Relaxed structures: GeSi3

In strained GeSi3, one Ge atom in 7 was replaced by C, P or Sb. All runs used one cell of 28 atoms, in which the atoms and the lattice normal to the strained plane relaxed.

GeSi3 (R3m), under +1.5% of biaxial strain in the (0001) plane ({111} on the underlying cubic axes), relaxed in PBEsol (GPAW):
{"group": "R3m", "cell": {"a": 3.938, "c": 18.933}, "sites": [["Ge", "3a", 0, 0, 0.1246], ["Si", "3a", 0, 0, 0.252], ["Si", "3a", 0, 0, 0.6246], ["Si", "3a", 0, 0, 0.7489]]}

C substituting for Ge in GeSi3 (R3m), under +1.5% of biaxial strain in the (0001) plane ({111} on the underlying cubic axes), 1 in 7, relaxed in PBEsol (GPAW):
{"group": "R3", "cell": {"a": 10.419, "c": 18.472}, "sites": [["C", "3a", 0, 0, 0.1242], ["Ge", "9b", 0.0547, 0.2488, 0.788], ["Ge", "9b", 0.1411, 0.7235, 0.1264], ["Si", "3a", 0, 0, 0.2322], ["Si", "3a", 0, 0, 0.6248], ["Si", "3a", 0, 0, 0.7499], ["Si", "9b", 0.0451, 0.2384, 0.9175], ["Si", "9b", 0.0465, 0.2321, 0.2872], ["Si", "9b", 0.0536, 0.2362, 0.4149], ["Si", "9b", 0.1392, 0.712, 0.2565], ["Si", "9b", 0.1474, 0.7102, 0.6275], ["Si", "9b", 0.1726, 0.7045, 0.755]]}

P substituting for Ge in GeSi3 (R3m), under +1.5% of biaxial strain in the (0001) plane ({111} on the underlying cubic axes), 1 in 7, relaxed in PBEsol (GPAW):
{"group": "R3", "cell": {"a": 10.419, "c": 18.764}, "sites": [["Ge", "9b", 0.0476, 0.2399, 0.7905], ["Ge", "9b", 0.1444, 0.7174, 0.1258], ["P", "3a", 0, 0, 0.124], ["Si", "3a", 0, 0, 0.2491], ["Si", "3a", 0, 0, 0.6247], ["Si", "3a", 0, 0, 0.749], ["Si", "9b", 0.0466, 0.2382, 0.9185], ["Si", "9b", 0.0479, 0.2381, 0.2897], ["Si", "9b", 0.05, 0.2372, 0.4149], ["Si", "9b", 0.1417, 0.7128, 0.254], ["Si", "9b", 0.1447, 0.7127, 0.6245], ["Si", "9b", 0.1465, 0.7124, 0.7499]]}

Sb substituting for Ge in GeSi3 (R3m), under +1.5% of biaxial strain in the (0001) plane ({111} on the underlying cubic axes), 1 in 7, relaxed in PBEsol (GPAW):
{"group": "R3", "cell": {"a": 10.419, "c": 19.04}, "sites": [["Ge", "9b", 0.0438, 0.2347, 0.7923], ["Ge", "9b", 0.1449, 0.7126, 0.1248], ["Sb", "3a", 0, 0, 0.1243], ["Si", "3a", 0, 0, 0.2602], ["Si", "3a", 0, 0, 0.6247], ["Si", "3a", 0, 0, 0.7484], ["Si", "9b", 0.0465, 0.2381, 0.4152], ["Si", "9b", 0.0483, 0.2384, 0.9191], ["Si", "9b", 0.0487, 0.2412, 0.292], ["Si", "9b", 0.1302, 0.7182, 0.746], ["Si", "9b", 0.1425, 0.7151, 0.6231], ["Si", "9b", 0.1436, 0.7141, 0.2516]]}
